Ca4ZnO5 (I4)

The starting structure is a calculated one from the Alexandria database (agm006131185).

We optimised the atoms and lattice with plane-wave HSE06 in VASP, keeping the symmetry. For comparison we relaxed it with r2SCAN (VASP), the machine-learned potential MACE-MPA-0 and PBEsol (Quantum ESPRESSO).

Computing times, on virtual CPUs of a shared AMD EPYC server
Method | k-points | One run
HSE06 (VASP) | 3×3×3 | not given
PBEsol (Quantum ESPRESSO) | 7×7×7 | 3.2 min on 4 CPUs
r2SCAN (VASP) | 7×7×7 | not given
TASK (GPAW) | 7×7×7 | not given
N12-SX (VASP) | 3×3×3 | not given
HSE06+BSE (VASP) | 6×6×6 | not given
MACE-MPA-0 | n/a | under 1 s on 1 CPU
One run is the wall time to compute the 10-atom cell from scratch, at fixed geometry with those k-points, plus any analysis of its bands, orbitals and charges, which differs between methods. Semilocal runs correct the energies, forces and stresses of HSE06 (VASP) and N12-SX (VASP) for a coarse k-mesh, and a single run's time leaves them out. The time of a method with +BSE in its name includes its semilocal bands and screening, but not the run whose gap it borrows.

The HSE06 k-mesh is coarse, which can put its gap about 0.05 eV off.

Property | HSE06 | r2SCAN | MACE-MPA-0 | PBEsol
Band gap (eV) | 4.81 | 3.81 | n/a | 3.26
Formation energy (eV/atom) | −2.676 | −2.867 | −2.734 | −2.691
Volume per atom (Å³) | 13.14 | 13.14 | 13.39 | 12.82
Bulk modulus (GPa) | n/a | n/a | 102 | n/a
Harmonic-mean electron mass (m_e) | n/a | 0.427 | n/a | n/a

In HSE06 the gap is nearly direct; the conduction edge is mainly Zn s and O s. Excitons were added by the Bethe-Salpeter equation (HSE06+BSE, in VASP), on PBEsol bands moved rigidly to the gap of HSE06. The equation's k-mesh and limited bands can put its refractive index 5% off, or 10% near the absorption edge. HSE06's gap is often 1 to 3 eV too narrow in a wide-gap crystal, and about 1 eV in a thin film, which puts the excitons too low by as much, and an index up to 15% too high. In HSE06+BSE, the mean refractive index at 589 nm is 2.05.

At 0 K, MACE-MPA-0 finds no imaginary vibration in a supercell of 80 atoms.

The crystal is tetragonal, I4 (No. 79), with a = 7.407 Å, c = 4.790 Å. Its sites are O 2a (0, 0, 0.035), 8c (0.406, 0.211, 0.004); Ca 8c (0.101, 0.297, 0.000); Zn 2a (0, 0, 0.466). Ca has 6 O at 2.33 to 2.45 Å; Zn has 5 O at 2.07 to 2.26 Å.